Computed properties of Co6Ga2Al4ZnIn (C2/m)

Co6Ga2Al4ZnIn was derived from Co3GaAl3 (R-3m) by replacing 33.3% of the Al by In in an ordered pattern, then replacing 50% of the In by Zn in an ordered pattern.

r2SCAN: meta-GGA DFT (VASP), gave the structure
PBEsol: plane-wave DFT (VASP), relaxed for itself
PET-OMat-S: machine-learned potential, relaxed for itself

Computing times, on virtual CPUs of a shared Intel Xeon server
Method | k-points | One run
r2SCAN (VASP) | 6×6×6 | not given
r2SCAN (GPAW) | 6×6×6 | 32 min on 8 CPUs
PBEsol (VASP) | 6×6×6 | not given
PET-OMat-S | n/a | under 1 s on 1 CPU
PBEsol+DMFT (w2dynamics) | 6×6×6 | not given
One run is the wall time to compute the 14-atom cell from scratch, at fixed geometry with those k-points, plus any analysis of its bands, orbitals and charges, which differs between methods. DMFT's k-points and times are for primitive cells, which can have fewer atoms, and one run covers its bands and all the iterations of its loop.

r2SCAN tends to overstate a metal's moments. The spins were started parallel, and another order may lie lower.

data_Co6Ga2Al4ZnIn
_symmetry_space_group_name_H-M 'C2/m'
_symmetry_Int_Tables_number 12
_cell_length_a 8.004
_cell_length_b 8.093
_cell_length_c 5.742
_cell_angle_alpha 90
_cell_angle_beta 91.29
_cell_angle_gamma 90
loop_
_atom_site_label
_atom_site_fract_x
_atom_site_fract_y
_atom_site_fract_z
Zn1 0 0 0.5
In1 0 0.5 0
Al1 0.25 0.25 0
Al2 0.25 0.25 0.5
Co1 0.2451 0 0.2552
Co2 0.0004 0.2444 0.745
Ga1 0 0 0
Ga2 0 0.5 0.5

Property | Method and value
Formation energy (eV/atom) | r2SCAN gives −0.213, PBEsol gives −0.298, PET-OMat-S gives −0.274
Spin moment per atom (μB) | r2SCAN gives 0.14, PBEsol gives 0.11
Volume per atom (Å³) | r2SCAN gives 13.28, PBEsol gives 13.17, PET-OMat-S gives 13.67
Bulk modulus (GPa) | PET-OMat-S gives 141

It has no band gap in r2SCAN, and the states at the Fermi level are mainly Co d. Dynamical mean-field theory (PBEsol+DMFT in w2dynamics; U = 7.3 eV and J = 0.88 eV on Co d) describes the paramagnet at 600 K. Such results depend on U and J. The paramagnet is a Fermi liquid. It has a mass enhancement of 1.5 and no large unscreened d moment.

At 0 K, PET-OMat-S finds no imaginary vibration at the zone centre. Its r2SCAN energy of mixing from Co3GaAl2In and Co3GaAl2Zn in the C2/m structure is +7 meV/atom.